Relaxed structures: La2CoNiS6

In La2CoNiS6, every S atom was replaced by Se or Te. Each began in the structure of La2CoNiS6, and the atoms and the lattice relaxed within its symmetry.

La2CoNiSe6 (R-3), held on the lattice of La2CoNiS6, relaxed in PBE (VASP):
{"group": "R-3", "cell": {"a": 6.775, "c": 14.163}, "sites": [["Co", "3a", 0, 0, 0], ["La", "6c", 0, 0, 0.2509], ["Ni", "3b", 0, 0, 0.5], ["Se", "18f", 0.0027, 0.5776, 0.7501]]}
